Tetragonal W5Mo3 from first principles

The starting structure is that of W (Pm-3n), with 3/8 of the W replaced by Mo in one ordered arrangement.

r2SCAN: meta-GGA DFT (our DFT code), gave the structure
HSE06: hybrid DFT (our DFT code), relaxed for itself

Computing times, on virtual CPUs of a shared Intel Xeon server
Method | k-points | One run
r2SCAN (our DFT code) | 7×7×7 | 94 s on 1 CPU
mBEEF (VASP) | 7×7×7 | not given
r2SCAN+SOC (our DFT code) | 7×7×7 | 2.4 min on 1 CPU
HSE06 (our DFT code) | 6×6×6 | 1.9 min on 4 CPUs
HISS (our DFT code) | 6×6×6 | 1.9 min on 4 CPUs
One run is the wall time to compute the 8-atom cell from scratch, at fixed geometry with those k-points, plus any analysis of its bands, orbitals and charges, which differs between methods.

The resistivity is only the part that phonons cause in a perfect, ordered crystal, by the Boltzmann equation with harmonic phonons and no thermal expansion. In tests, half of 74 compounds measured 1.1 to 2 times r2SCAN's value, or 1.2 to 2.1 times PBEsol's, in part from their defects. A quarter measured more, carbides often several times as much, and a few about a third less than was computed. Spin-orbit coupling is left out, and can matter with W: in tests with Ta, W, Re, Ir and Pt, leaving it out put the resistivity 4 to 36% low. The mean over directions is the inverse of the mean conductivity, and is near a polycrystal's value. HSE06 tends to make a metal's bands too wide and its moments too large, so a GGA is often nearer to measurement.

data_W5Mo3
_symmetry_space_group_name_H-M 'P-4m2'
_symmetry_Int_Tables_number 115
_cell_length_a 5.052
_cell_length_b 5.052
_cell_length_c 5.028
_cell_angle_alpha 90
_cell_angle_beta 90
_cell_angle_gamma 90
loop_
_atom_site_label
_atom_site_fract_x
_atom_site_fract_y
_atom_site_fract_z
Mo1 0 0 0.5
Mo2 0 0.5 0.2505
W1 0.5 0.2502 0.2491
W2 0 0 0

Property | Method and value
Formation energy (eV/atom) | r2SCAN gives 0.122, HSE06 gives 0.146
Volume per atom (Å³) | r2SCAN gives 16.04, HSE06 gives 15.90
Resistivity from phonons at 300 K (mean over directions), in μΩ cm | r2SCAN gives 14.8

It has no band gap in r2SCAN, and the states at the Fermi level are mainly W d and Mo d. It has none in HSE06 or HISS either.

At 0 K, r2SCAN finds no imaginary vibration in a supercell of 64 atoms. In r2SCAN it is unstable against its elements.